Crystal record: TaIr5 (C2/m)

TaIr5 was derived from TaPt5 (C2/m) by replacing Pt by Ir.

Method
Structure relaxed by r2SCAN in our DFT code. Relaxed separately: the hybrid HSE06 (our DFT code), PBEsol (our DFT code) and the machine-learned potential PET-OMat-S.

Computing times, on virtual CPUs of a shared AMD EPYC server
Method | k-points | One run
r2SCAN (our DFT code) | 11×11×7 | 2 min on 1 CPU
r2SCAN (VASP) | 11×11×7 | not given
PBEsol (our DFT code) | 11×11×7 | 67 s on 1 CPU
r2SCAN+rVV10 (our DFT code) | 11×11×7 | 71 s on 1 CPU
HSE06 (our DFT code) | 9×9×6 | 47 s on 6 CPUs
PET-OMat-S | n/a | under 1 s on 1 CPU
One run is the wall time to compute the 6-atom cell from scratch, at fixed geometry with those k-points, plus any analysis of its bands, orbitals and charges, which differs between methods.

HSE06 tends to make a metal's bands too wide and its moments too large, so a GGA is often nearer to measurement. The density of states is a broadened average over interpolated bands, and can be 20% or more from the value at the Fermi level itself.

Structure
{"space_group": "C2/m (No. 12)", "abc_angstrom": [8.715, 3.887, 5.484], "angles": [90, 108.44, 90], "sites": [["Ta", "2a", 0, 0, 0], ["Ir", "2c", 0, 0, 0.5], ["Ir", "4i", 0.3319, 0, 0.1712], ["Ir", "4i", 0.663, 0, 0.3289]]}

Properties
Property | r2SCAN | HSE06 | PBEsol | PET-OMat-S
Formation energy (eV/atom) | −0.385 | −0.448 | −0.352 | −0.363
Volume per atom (Å³) | 14.69 | 14.51 | 14.51 | 14.99
Bulk modulus (GPa) | 350 | n/a | 358 | 313
Density of states at E_F (states/eV per atom) | 0.81 | 0.57 | 0.86 | n/a
Shear modulus (GPa) | 204 | n/a | 209 | 179
Debye temperature from elasticity (K) | 416 | n/a | 420 | 391
Highest phonon at Γ (cm⁻¹) | n/a | n/a | 179 | 171

It has no band gap in r2SCAN, and the states at the Fermi level are mainly Ir d. It has none in HSE06 either.

Stability
At 0 K, PBEsol finds no imaginary vibration at the zone centre.